LaCuRhGe2 (I-4m2)

This crystal was built from LaCuAuGe2 (I-4m2) by replacing Au by Rh.

How was it computed?
r2SCAN: meta-GGA DFT (our DFT code), gave the structure
PBEsol: plane-wave DFT (our DFT code), relaxed for itself

Computing times, on virtual CPUs of a shared AMD EPYC server
Method | k-points | One run
r2SCAN (our DFT code) | 9×9×9 | 51 s on 1 CPU
PBEsol (our DFT code) | 9×9×9 | 28 s on 1 CPU
MVS (VASP) | 9×9×9 | not given
r2SCAN+rVV10 (VASP) | 9×9×9 | not given
HSE06 (our DFT code) | 7×7×7 | 65 s on 4 CPUs
One run is the wall time to compute the 5-atom cell from scratch, at fixed geometry with those k-points, plus any analysis of its bands, orbitals and charges, which differs between methods.

The plasma energy is the unscreened one, from the bands' slopes on the Fermi surface, which was sampled on a fine grid of its own, and not on the k-mesh. It is not the plasmon's energy, which is shifted by transitions between bands. Among metals that have been measured, Drude fits to optical data mostly come within 10% of such values for simple and noble metals. They are up to about 40% lower for transition metals and their compounds, and lower still for strongly correlated ones. The mean over directions is a root mean square. The product ρλ of resistivity and mean free path follows from the Fermi surface alone, which was sampled on a fine grid of its own, and not on the k-mesh. It assumes one mean free path λ for all electrons, and gives neither ρ nor λ by itself. The smaller it is, the less resistivity a thin film's or wire's surfaces add. As a guide to real films it is rough: among metals that have been measured, fits to resistivity against thickness match it for some, and are larger for most, at times tenfold. The mean over directions is a harmonic one.

Where are the atoms?
{"space_group": "I-4m2 (No. 119)", "abc_angstrom": [4.259, 4.259, 10.218], "angles": [90, 90, 90], "sites": [["Cu", "2c", 0, 0.5, 0.25], ["Ge", "4e", 0, 0, 0.3724], ["La", "2a", 0, 0, 0], ["Rh", "2d", 0.5, 0, 0.25]]}

What does the calculation predict?
Property | r2SCAN | PBEsol
Formation energy (eV/atom) | −0.708 | −0.688
Volume per atom (Å³) | 18.54 | 18.05
Drude plasma energy (mean over directions), in eV | 4.59 | 4.46
Resistivity times mean free path, ρλ (mean over directions), in 10⁻¹⁶ Ω m² | 12.3 | 12.2

It has no band gap in r2SCAN. It has none in HSE06 either.

What is known of its stability?
At 0 K, the machine-learned potential PET-OMat-S finds no imaginary vibration in a supercell of 40 atoms.